Relaxed structures: Ti2SiGe

Biaxial strain was applied to Ti2SiGe in the (0001) plane. Positive strain is tensile. The atoms and the rest of the lattice relaxed, so that the only stress is the imposed one.

Ti2SiGe (P-6m2), relaxed in LDA (Quantum ESPRESSO):
{"group": "P-6m2", "cell": {"a": 3.441, "c": 6.421}, "sites": [["Ge", "1c", "1/3", "2/3", 0], ["Si", "1b", 0, 0, 0.5], ["Ti", "2i", "2/3", "1/3", 0.2548]]}

Ti2SiGe (P-6m2), relaxed in r2SCAN (VASP):
{"group": "P-6m2", "cell": {"a": 3.557, "c": 6.389}, "sites": [["Ge", "1c", "1/3", "2/3", 0], ["Si", "1b", 0, 0, 0.5], ["Ti", "2i", "2/3", "1/3", 0.2542]]}

Ti2SiGe (P-6m2), relaxed in optB88-vdW (SIESTA):
{"group": "P-6m2", "cell": {"a": 3.567, "c": 6.466}, "sites": [["Ge", "1e", "2/3", "1/3", 0], ["Si", "1d", "1/3", "2/3", 0.5], ["Ti", "2g", 0, 0, 0.2547]]}

Ti2SiGe (P-6m2), -0.8% biaxial strain in the (0001) plane, relaxed in PBEsol (VASP):
{"group": "P-6m2", "cell": {"a": 3.448, "c": 6.524}, "sites": [["Ge", "1c", "1/3", "2/3", 0], ["Si", "1b", 0, 0, 0.5], ["Ti", "2i", "2/3", "1/3", 0.2555]]}

Ti2SiGe (P-6m2), -0.8% biaxial strain in the (0001) plane, relaxed in LDA (Quantum ESPRESSO):
{"group": "P-6m2", "cell": {"a": 3.413, "c": 6.479}, "sites": [["Ge", "1c", "1/3", "2/3", 0], ["Si", "1b", 0, 0, 0.5], ["Ti", "2i", "2/3", "1/3", 0.255]]}

Ti2SiGe (P-6m2), -0.8% biaxial strain in the (0001) plane, relaxed in r2SCAN (VASP):
{"group": "P-6m2", "cell": {"a": 3.527, "c": 6.437}, "sites": [["Ge", "1c", "1/3", "2/3", 0], ["Si", "1b", 0, 0, 0.5], ["Ti", "2i", "2/3", "1/3", 0.2545]]}

Ti2SiGe (P-6m2), -0.8% biaxial strain in the (0001) plane, relaxed in optB88-vdW (SIESTA):
{"group": "P-6m2", "cell": {"a": 3.538, "c": 6.518}, "sites": [["Ge", "1c", "1/3", "2/3", 0], ["Si", "1b", 0, 0, 0.5], ["Ti", "2i", "2/3", "1/3", 0.255]]}

Ti2SiGe (P-6m2), -1.6% biaxial strain in the (0001) plane, relaxed in PBEsol (VASP):
{"group": "P-6m2", "cell": {"a": 3.42, "c": 6.587}, "sites": [["Ge", "1c", "1/3", "2/3", 0], ["Si", "1b", 0, 0, 0.5], ["Ti", "2i", "2/3", "1/3", 0.2557]]}

Ti2SiGe (P-6m2), -1.6% biaxial strain in the (0001) plane, relaxed in LDA (Quantum ESPRESSO):
{"group": "P-6m2", "cell": {"a": 3.386, "c": 6.543}, "sites": [["Ge", "1e", "2/3", "1/3", 0], ["Si", "1d", "1/3", "2/3", 0.5], ["Ti", "2g", 0, 0, 0.2551]]}

Ti2SiGe (P-6m2), -1.6% biaxial strain in the (0001) plane, relaxed in r2SCAN (VASP):
{"group": "P-6m2", "cell": {"a": 3.498, "c": 6.481}, "sites": [["Ge", "1c", "1/3", "2/3", 0], ["Si", "1b", 0, 0, 0.5], ["Ti", "2i", "2/3", "1/3", 0.2548]]}

Ti2SiGe (P-6m2), -1.6% biaxial strain in the (0001) plane, relaxed in optB88-vdW (SIESTA):
{"group": "P-6m2", "cell": {"a": 3.509, "c": 6.567}, "sites": [["Ge", "1c", "1/3", "2/3", 0], ["Si", "1b", 0, 0, 0.5], ["Ti", "2i", "2/3", "1/3", 0.2552]]}

Ti2SiGe (P-6m2), -2.4% biaxial strain in the (0001) plane, relaxed in PBEsol (VASP):
{"group": "P-6m2", "cell": {"a": 3.393, "c": 6.659}, "sites": [["Ge", "1c", "1/3", "2/3", 0], ["Si", "1b", 0, 0, 0.5], ["Ti", "2i", "2/3", "1/3", 0.2558]]}

Ti2SiGe (P-6m2), -2.4% biaxial strain in the (0001) plane, relaxed in LDA (Quantum ESPRESSO):
{"group": "P-6m2", "cell": {"a": 3.358, "c": 6.616}, "sites": [["Ge", "1e", "2/3", "1/3", 0], ["Si", "1d", "1/3", "2/3", 0.5], ["Ti", "2g", 0, 0, 0.2553]]}

Ti2SiGe (P-6m2), -2.4% biaxial strain in the (0001) plane, relaxed in r2SCAN (VASP):
{"group": "P-6m2", "cell": {"a": 3.47, "c": 6.529}, "sites": [["Ge", "1c", "1/3", "2/3", 0], ["Si", "1b", 0, 0, 0.5], ["Ti", "2i", "2/3", "1/3", 0.2551]]}

Ti2SiGe (P-6m2), -2.4% biaxial strain in the (0001) plane, relaxed in optB88-vdW (SIESTA):
{"group": "P-6m2", "cell": {"a": 3.481, "c": 6.627}, "sites": [["Ge", "1c", "1/3", "2/3", 0], ["Si", "1b", 0, 0, 0.5], ["Ti", "2i", "2/3", "1/3", 0.2554]]}

Ti2SiGe (P-6m2), -2.4% biaxial strain in the (0001) plane, other dimensions held, relaxed in PBEsol (VASP):
{"group": "P-6m2", "cell": {"a": 3.393, "c": 6.466}, "sites": [["Ge", "1c", "1/3", "2/3", 0], ["Si", "1b", 0, 0, 0.5], ["Ti", "2i", "2/3", "1/3", 0.2553]]}

Ti2SiGe (P-6m2), -2.4% biaxial strain in the (0001) plane, other dimensions held, relaxed in LDA (Quantum ESPRESSO):
{"group": "P-6m2", "cell": {"a": 3.358, "c": 6.421}, "sites": [["Ge", "1e", "2/3", "1/3", 0], ["Si", "1d", "1/3", "2/3", 0.5], ["Ti", "2g", 0, 0, 0.2549]]}

Ti2SiGe (P-6m2), -2.4% biaxial strain in the (0001) plane, other dimensions held, relaxed in r2SCAN (VASP):
{"group": "P-6m2", "cell": {"a": 3.47, "c": 6.392}, "sites": [["Ge", "1c", "1/3", "2/3", 0], ["Si", "1b", 0, 0, 0.5], ["Ti", "2i", "2/3", "1/3", 0.2545]]}

Ti2SiGe (P-6m2), -2.4% biaxial strain in the (0001) plane, other dimensions held, relaxed in optB88-vdW (SIESTA):
{"group": "P-6m2", "cell": {"a": 3.481, "c": 6.468}, "sites": [["Ge", "1c", "1/3", "2/3", 0], ["Si", "1b", 0, 0, 0.5], ["Ti", "2i", "2/3", "1/3", 0.2551]]}
